Relaxed structures: WSe2

The amount of Ta in strained WSe2 was varied, by putting it in place of one W atom in cells of 24 and 12 atoms. In each cell the atoms and the lattice normal to the strained plane relaxed.

Ta substituting for W in WSe2 (P63/mmc), under +0.8% of biaxial strain in the (0001) plane, 12.5% Ta, relaxed in PBE+D3(BJ) (VASP):
{"group": "P-6m2", "cell": {"a": 6.614, "c": 12.654}, "sites": [["Se", "2g", 0, 0, 0.1324], ["Se", "2i", "2/3", "1/3", 0.3683], ["Se", "6n", 0, 0.5, 0.1324], ["Se", "6n", 0.1684, 0.3369, 0.3665], ["Ta", "1b", 0, 0, 0.5], ["W", "1e", "2/3", "1/3", 0], ["W", "3j", 0.1667, 0.3333, 0], ["W", "3k", 0.0009, 0.5004, 0.5]]}

Ta substituting for W in WSe2 (P63/mmc), under +0.8% of biaxial strain in the (0001) plane, 25% Ta, spin-polarized, relaxed in PBE+D3(BJ) (VASP):
12
Lattice="3.3069 0 0 -1.6535 2.8639 0 0 0 25.4824" pbc="T T T"
Se 0 1.909 1.501
W 1.653 0.955 3.176
Se 0 1.909 4.853
Se 1.653 0.955 7.832
Ta 0 1.909 9.556
Se 1.653 0.955 11.28
Se 0 1.909 14.259
W 1.653 0.955 15.935
Se 0 1.909 17.611
Se 1.653 0.955 20.621
W 0 1.909 22.297
Se 1.653 0.955 23.973
